Relaxed structures: TiSiGe

One point defect at a time was put into TiSiGe: Ge vacancy; Ti vacancy. The perfect cell has 36 atoms. Its lattice was held, and the atoms relaxed.

A neutral Ge vacancy in TiSiGe (Fdd2), 36-atom cell, relaxed in r2SCAN (VASP):
35
Lattice="0 -8.4239 0 -7.3666 0 4.3209 -7.3666 0 -4.3209" pbc="T T T"
Ge -7.349 -7.057 -4.297
Ti -7.37 -4.222 -4.307
Ti -8.594 -6.273 -2.16
Ti -3.696 -6.327 -2.165
Si -8.594 -3.499 -2.16
Ge -8.594 -0.707 -2.16
Si -6.098 -7.692 -2.114
Ge -6.101 -4.969 -2.134
Ti -6.137 -2.1 -2.148
Ge -3.711 -0.677 -2.13
Ti -12.278 -8.418 0
Ti -7.39 -8.422 0.007
Ti -2.432 -8.422 -0.007
Ge -9.84 -7.057 -0.024
Si -7.25 -5.695 -0.02
Si -2.573 -5.695 0.02
Si -12.278 -5.605 0
Ti -9.818 -4.222 -0.014
Ti -4.911 -4.137 0
Ge -12.278 -2.838 0
Ge -7.371 -2.825 0.003
Ge -2.451 -2.825 -0.003
Si -14.713 -1.405 -0.001
Si -9.842 -1.405 0.001
Si -4.911 -1.271 0
Si -3.724 -7.692 2.114
Ge -3.721 -4.969 2.134
Ti -3.685 -2.1 2.148
Ge -6.111 -0.677 2.13
Si -8.594 -7.686 2.16
Ti -6.126 -6.327 2.165
Ge -8.594 -4.956 2.16
Si -11.033 -3.496 2.152
Si -6.156 -3.496 2.169
Ti -8.594 -2.074 2.16

A neutral Ti vacancy in TiSiGe (Fdd2), 36-atom cell, relaxed in r2SCAN (VASP):
35
Lattice="0 -8.4239 0 -7.3666 0 4.3209 -7.3666 0 -4.3209" pbc="T T T"
Ge -7.359 -7.022 -4.307
Ti -7.359 -4.202 -4.315
Si -6.136 -7.685 -2.158
Ti -8.594 -6.274 -2.16
Si -8.594 -3.52 -2.16
Ti -6.139 -2.056 -2.176
Ge -8.594 -0.727 -2.16
Ge -6.047 -4.868 -2.07
Si -3.764 -3.567 -2.106
Ti -11.05 -2.056 -2.145
Ti -12.278 -8.416 0
Ti -7.376 -8.414 -0.001
Ti -2.446 -8.414 0.001
Ge -4.911 -7.062 0
Ge -9.83 -7.022 -0.014
Si -12.278 -5.577 0
Si -7.387 -5.622 0.013
Si -2.435 -5.622 -0.013
Ti -9.829 -4.202 -0.006
Ge -12.278 -2.845 0
Ge -7.338 -2.843 -0.002
Ge -2.484 -2.843 0.002
Si -9.809 -1.423 0.005
Si -0.013 -1.423 -0.005
Si -4.911 -1.326 0
Ti -11.051 -6.341 2.147
Ge -3.775 -4.868 2.07
Si -6.058 -3.567 2.106
Si -8.594 -7.703 2.16
Si -3.687 -7.685 2.158
Ti -6.138 -6.341 2.174
Ge -8.594 -4.906 2.16
Ti -8.594 -2.125 2.16
Ge -11.04 -0.751 2.157
Ge -6.149 -0.751 2.164

A neutral Ti vacancy in TiSiGe (Fdd2), 36-atom cell, relaxed in PBEsol (GPAW):
35
Lattice="0 -8.3529 0 -7.3247 0 4.3148 -7.3247 0 -4.3148" pbc="T T T"
Ge -7.316 -6.958 -4.301
Ti -7.317 -4.167 -4.309
Si -6.098 -7.631 -2.153
Ti -8.545 -6.22 -2.157
Si -8.545 -3.498 -2.157
Ti -6.106 -2.04 -2.173
Ge -8.545 -0.708 -2.157
Ge -6.02 -4.825 -2.064
Si -3.737 -3.537 -2.102
Ti -10.985 -2.04 -2.141
Ti -12.208 -8.345 0
Ti -7.334 -8.343 0
Ti -2.432 -8.343 0
Ge -9.775 -6.958 -0.014
Ge -4.883 -6.966 0
Si -7.35 -5.587 0.015
Si -2.416 -5.587 -0.015
Si -12.208 -5.539 0
Ti -9.774 -4.167 -0.005
Ge -12.208 -2.811 0
Ge -7.301 -2.808 -0.005
Ge -2.465 -2.808 0.005
Si -9.755 -1.418 0.005
Si -0.012 -1.418 -0.005
Si -4.883 -1.346 0
Ti -10.986 -6.286 2.143
Ge -3.746 -4.825 2.064
Si -6.03 -3.537 2.102
Si -8.545 -7.651 2.157
Si -3.669 -7.631 2.153
Ti -6.105 -6.286 2.172
Ge -8.545 -4.856 2.157
Ti -8.545 -2.108 2.157
Ge -10.98 -0.734 2.155
Ge -6.111 -0.734 2.159
